Relaxed structures: HgZn3S3Te

In HgZn3S3Te, one S atom in 12 (next to 3 Hg and 1 Zn) was replaced by P or Se. All runs used one cell of 32 atoms, in which the atoms and the lattice relaxed.

HgZn3S3Te (P3m1), relaxed in GAM (VASP):
{"group": "P3m1", "cell": {"a": 4.133, "c": 13.58}, "sites": [["Hg", "1c", "2/3", "1/3", 0.5095], ["S", "1a", 0, 0, 0.434], ["S", "1a", 0, 0, 0.9289], ["S", "1c", "2/3", "1/3", 0.7017], ["Te", "1c", "2/3", "1/3", 0.1807], ["Zn", "1a", 0, 0, 0.2599], ["Zn", "1a", 0, 0, 0.7537], ["Zn", "1c", "2/3", "1/3", 0.9817]]}

HgZn3S3Te (P3m1), relaxed in r2SCAN+D3(BJ) (our DFT code):
{"group": "P3m1", "cell": {"a": 4.003, "c": 13.223}, "sites": [["Hg", "1c", "2/3", "1/3", 0.5113], ["S", "1a", 0, 0, 0.4337], ["S", "1a", 0, 0, 0.9294], ["S", "1c", "2/3", "1/3", 0.7025], ["Te", "1c", "2/3", "1/3", 0.1789], ["Zn", "1a", 0, 0, 0.2602], ["Zn", "1a", 0, 0, 0.7533], ["Zn", "1c", "2/3", "1/3", 0.9806]]}

HgZn3S3Te (P3m1), relaxed in HISS (our DFT code):
{"group": "P3m1", "cell": {"a": 4.021, "c": 13.237}, "sites": [["Hg", "1b", "1/3", "2/3", 0.4903], ["S", "1b", "1/3", "2/3", 0.2993], ["S", "1c", "2/3", "1/3", 0.0708], ["S", "1c", "2/3", "1/3", 0.564], ["Te", "1b", "1/3", "2/3", 0.8199], ["Zn", "1b", "1/3", "2/3", 0.0193], ["Zn", "1c", "2/3", "1/3", 0.2475], ["Zn", "1c", "2/3", "1/3", 0.7389]]}

P substituting for S (next to 3 Hg and 1 Zn) in HgZn3S3Te (P3m1), 1 in 12, spin-polarized, relaxed in r2SCAN (our DFT code):
{"group": "P3m1", "cell": {"a": 8.011, "c": 13.363}, "sites": [["Hg", "1b", "1/3", "2/3", 0.4988], ["Hg", "3d", 0.307, 0.1535, 0.4867], ["P", "1a", 0, 0, 0.5724], ["S", "1a", 0, 0, 0.0698], ["S", "1b", "1/3", "2/3", 0.3021], ["S", "3d", 0.0017, 0.5009, 0.0715], ["S", "3d", 0.3348, 0.1674, 0.2957], ["S", "3d", 0.5044, 0.0087, 0.563], ["Te", "1b", "1/3", "2/3", 0.8188], ["Te", "3d", 0.337, 0.1685, 0.8231], ["Zn", "1a", 0, 0, 0.2463], ["Zn", "1a", 0, 0, 0.7419], ["Zn", "1b", "1/3", "2/3", 0.0193], ["Zn", "3d", 0.0031, 0.5016, 0.2484], ["Zn", "3d", 0.3349, 0.1674, 0.0224], ["Zn", "3d", 0.5004, 0.0009, 0.7327]]}

P substituting for S (next to 3 Hg and 1 Zn) in HgZn3S3Te (P3m1), 1 in 12, spin-polarized, relaxed in PBEsol (our DFT code):
{"group": "P3m1", "cell": {"a": 7.948, "c": 13.265}, "sites": [["Hg", "1b", "1/3", "2/3", 0.4983], ["Hg", "3d", 0.3087, 0.1544, 0.4866], ["P", "1a", 0, 0, 0.572], ["S", "1a", 0, 0, 0.0697], ["S", "1b", "1/3", "2/3", 0.3027], ["S", "3d", 0.0018, 0.5009, 0.0716], ["S", "3d", 0.3347, 0.1673, 0.296], ["S", "3d", 0.5043, 0.0087, 0.5621], ["Te", "1b", "1/3", "2/3", 0.819], ["Te", "3d", 0.3373, 0.1687, 0.8234], ["Zn", "1a", 0, 0, 0.2466], ["Zn", "1a", 0, 0, 0.7419], ["Zn", "1b", "1/3", "2/3", 0.0194], ["Zn", "3d", 0.0031, 0.5016, 0.2487], ["Zn", "3d", 0.335, 0.1675, 0.0227], ["Zn", "3d", 0.5005, 0.0009, 0.7322]]}

P substituting for S (next to 3 Hg and 1 Zn) in HgZn3S3Te (P3m1), 1 in 12, spin-polarized, relaxed in GAM (VASP):
{"group": "P3m1", "cell": {"a": 8.211, "c": 13.694}, "sites": [["Hg", "1b", "1/3", "2/3", 0.4969], ["Hg", "3d", 0.3095, 0.1548, 0.4893], ["P", "1a", 0, 0, 0.5666], ["S", "1a", 0, 0, 0.0702], ["S", "1b", "1/3", "2/3", 0.3004], ["S", "3d", 0.001, 0.5005, 0.0719], ["S", "3d", 0.3347, 0.1674, 0.2959], ["S", "3d", 0.5027, 0.0055, 0.5648], ["Te", "1b", "1/3", "2/3", 0.8198], ["Te", "3d", 0.3342, 0.1671, 0.8218], ["Zn", "1a", 0, 0, 0.2453], ["Zn", "1a", 0, 0, 0.7345], ["Zn", "1b", "1/3", "2/3", 0.0212], ["Zn", "3d", 0.0008, 0.5004, 0.2485], ["Zn", "3d", 0.3347, 0.1674, 0.0226], ["Zn", "3d", 0.5002, 0.0005, 0.7335]]}

P substituting for S (next to 3 Hg and 1 Zn) in HgZn3S3Te (P3m1), 1 in 12, spin-polarized, relaxed in r2SCAN+D3(BJ) (our DFT code):
{"group": "P3m1", "cell": {"a": 7.96, "c": 13.301}, "sites": [["Hg", "1b", "1/3", "2/3", 0.4992], ["Hg", "3d", 0.3065, 0.1532, 0.4859], ["P", "1a", 0, 0, 0.5731], ["S", "1a", 0, 0, 0.0697], ["S", "1b", "1/3", "2/3", 0.3025], ["S", "3d", 0.002, 0.501, 0.0716], ["S", "3d", 0.3349, 0.1674, 0.2954], ["S", "3d", 0.5048, 0.0096, 0.5628], ["Te", "1b", "1/3", "2/3", 0.8188], ["Te", "3d", 0.3373, 0.1687, 0.8237], ["Zn", "1a", 0, 0, 0.2462], ["Zn", "1a", 0, 0, 0.7426], ["Zn", "1b", "1/3", "2/3", 0.019], ["Zn", "3d", 0.0036, 0.5018, 0.2485], ["Zn", "3d", 0.335, 0.1675, 0.0227], ["Zn", "3d", 0.5006, 0.0012, 0.7325]]}

P substituting for S (next to 3 Hg and 1 Zn) in HgZn3S3Te (P3m1), 1 in 12, spin-polarized, relaxed in HSE06 (VASP):
{"group": "P3m1", "cell": {"a": 8.049, "c": 13.407}, "sites": [["Hg", "1b", "1/3", "2/3", 0.4974], ["Hg", "3d", 0.3105, 0.1552, 0.4884], ["P", "1a", 0, 0, 0.5695], ["S", "1a", 0, 0, 0.07], ["S", "1b", "1/3", "2/3", 0.3023], ["S", "3d", 0.0015, 0.5008, 0.0714], ["S", "3d", 0.3346, 0.1673, 0.2969], ["S", "3d", 0.5034, 0.0069, 0.5616], ["Te", "1b", "1/3", "2/3", 0.8189], ["Te", "3d", 0.3365, 0.1683, 0.8227], ["Zn", "1a", 0, 0, 0.2473], ["Zn", "1a", 0, 0, 0.7395], ["Zn", "1b", "1/3", "2/3", 0.0201], ["Zn", "3d", 0.002, 0.501, 0.249], ["Zn", "3d", 0.3347, 0.1673, 0.0229], ["Zn", "3d", 0.5004, 0.0009, 0.732]]}

Se substituting for S (next to 3 Hg and 1 Zn) in HgZn3S3Te (P3m1), 1 in 12, relaxed in r2SCAN (our DFT code):
{"group": "P3m1", "cell": {"a": 8.074, "c": 13.333}, "sites": [["Hg", "1b", "1/3", "2/3", 0.4904], ["Hg", "3d", 0.3397, 0.1699, 0.4858], ["S", "1a", 0, 0, 0.0705], ["S", "1b", "1/3", "2/3", 0.2985], ["S", "3d", 0.0011, 0.5005, 0.0705], ["S", "3d", 0.3343, 0.1671, 0.2958], ["S", "3d", 0.5002, 0.0003, 0.5661], ["Se", "1a", 0, 0, 0.5685], ["Te", "1b", "1/3", "2/3", 0.8196], ["Te", "3d", 0.3371, 0.1686, 0.8225], ["Zn", "1a", 0, 0, 0.2463], ["Zn", "1a", 0, 0, 0.7502], ["Zn", "1b", "1/3", "2/3", 0.0181], ["Zn", "3d", 0, 0.5, 0.7392], ["Zn", "3d", 0.0015, 0.5007, 0.2459], ["Zn", "3d", 0.3342, 0.1671, 0.0202]]}

Se substituting for S (next to 3 Hg and 1 Zn) in HgZn3S3Te (P3m1), 1 in 12, relaxed in PBEsol (our DFT code):
{"group": "P3m1", "cell": {"a": 8.009, "c": 13.254}, "sites": [["Hg", "1b", "1/3", "2/3", 0.4898], ["Hg", "3d", 0.3401, 0.1701, 0.4855], ["S", "1a", 0, 0, 0.0705], ["S", "1b", "1/3", "2/3", 0.2986], ["S", "3d", 0.0011, 0.5005, 0.0706], ["S", "3d", 0.3343, 0.1671, 0.2959], ["S", "3d", 0.5, 0.0001, 0.5653], ["Se", "1a", 0, 0, 0.5681], ["Te", "1b", "1/3", "2/3", 0.8201], ["Te", "3d", 0.3375, 0.1688, 0.823], ["Zn", "1a", 0, 0, 0.2467], ["Zn", "1a", 0, 0, 0.7495], ["Zn", "1b", "1/3", "2/3", 0.019], ["Zn", "3d", 0.0001, 0.5001, 0.738], ["Zn", "3d", 0.0015, 0.5007, 0.2464], ["Zn", "3d", 0.3342, 0.1671, 0.0212]]}

Se substituting for S (next to 3 Hg and 1 Zn) in HgZn3S3Te (P3m1), 1 in 12, relaxed in GAM (VASP):
{"group": "P3m1", "cell": {"a": 8.292, "c": 13.634}, "sites": [["Hg", "1b", "1/3", "2/3", 0.4918], ["Hg", "3d", 0.3392, 0.1696, 0.487], ["S", "1a", 0, 0, 0.0709], ["S", "1b", "1/3", "2/3", 0.2987], ["S", "3d", 0.0011, 0.5005, 0.071], ["S", "3d", 0.3345, 0.1672, 0.2961], ["S", "3d", 0.5002, 0.0003, 0.566], ["Se", "1a", 0, 0, 0.5682], ["Te", "1b", "1/3", "2/3", 0.8187], ["Te", "3d", 0.3373, 0.1686, 0.8215], ["Zn", "1a", 0, 0, 0.2452], ["Zn", "1a", 0, 0, 0.7521], ["Zn", "1b", "1/3", "2/3", 0.0179], ["Zn", "3d", 0.0005, 0.5002, 0.7393], ["Zn", "3d", 0.0016, 0.5008, 0.2449], ["Zn", "3d", 0.3344, 0.1672, 0.0197]]}

Se substituting for S (next to 3 Hg and 1 Zn) in HgZn3S3Te (P3m1), 1 in 12, relaxed in r2SCAN+D3(BJ) (our DFT code):
{"group": "P3m1", "cell": {"a": 8.023, "c": 13.275}, "sites": [["Hg", "1b", "1/3", "2/3", 0.49], ["Hg", "3d", 0.3398, 0.1699, 0.4852], ["S", "1a", 0, 0, 0.0704], ["S", "1b", "1/3", "2/3", 0.2984], ["S", "3d", 0.0012, 0.5006, 0.0705], ["S", "3d", 0.3343, 0.1671, 0.2955], ["S", "3d", 0.5002, 0.0004, 0.5662], ["Se", "1a", 0, 0, 0.5687], ["Te", "1b", "1/3", "2/3", 0.82], ["Te", "3d", 0.3372, 0.1686, 0.823], ["Zn", "1a", 0, 0, 0.2463], ["Zn", "1a", 0, 0, 0.7502], ["Zn", "1b", "1/3", "2/3", 0.0182], ["Zn", "3d", 0.0016, 0.5008, 0.2459], ["Zn", "3d", 0.3342, 0.1671, 0.0204], ["Zn", "3d", 0.5, 0, 0.7391]]}

Se substituting for S (next to 3 Hg and 1 Zn) in HgZn3S3Te (P3m1), 1 in 12, relaxed in HSE06 (our DFT code):
{"group": "P3m1", "cell": {"a": 8.118, "c": 13.36}, "sites": [["Hg", "1b", "1/3", "2/3", 0.4911], ["Hg", "3d", 0.3395, 0.1698, 0.4873], ["S", "1a", 0, 0, 0.0706], ["S", "1b", "1/3", "2/3", 0.2996], ["S", "3d", 0.001, 0.5005, 0.0706], ["S", "3d", 0.3343, 0.1671, 0.2972], ["S", "3d", 0.5, 0.0001, 0.5638], ["Se", "1a", 0, 0, 0.5666], ["Te", "1b", "1/3", "2/3", 0.819], ["Te", "3d", 0.3372, 0.1686, 0.8217], ["Zn", "1a", 0, 0, 0.2471], ["Zn", "1a", 0, 0, 0.7496], ["Zn", "1b", "1/3", "2/3", 0.0184], ["Zn", "3d", 0.0002, 0.5001, 0.7383], ["Zn", "3d", 0.0012, 0.5006, 0.2467], ["Zn", "3d", 0.3342, 0.1671, 0.0203]]}

Se substituting for S (next to 3 Hg and 1 Zn) in HgZn3S3Te (P3m1), 1 in 12, relaxed in HISS (our DFT code):
{"group": "P3m1", "cell": {"a": 8.063, "c": 13.284}, "sites": [["Hg", "1b", "1/3", "2/3", 0.4909], ["Hg", "3d", 0.3397, 0.1699, 0.4872], ["S", "1a", 0, 0, 0.0707], ["S", "1b", "1/3", "2/3", 0.2998], ["S", "3d", 0.001, 0.5005, 0.0707], ["S", "3d", 0.3343, 0.1672, 0.2975], ["S", "3d", 0.5, 0, 0.5639], ["Se", "1a", 0, 0, 0.5665], ["Te", "1b", "1/3", "2/3", 0.819], ["Te", "3d", 0.3371, 0.1685, 0.8217], ["Zn", "1a", 0, 0, 0.2471], ["Zn", "1a", 0, 0, 0.7492], ["Zn", "1b", "1/3", "2/3", 0.0183], ["Zn", "3d", 0.0001, 0.5001, 0.7382], ["Zn", "3d", 0.0012, 0.5006, 0.2467], ["Zn", "3d", 0.3342, 0.1671, 0.0202]]}
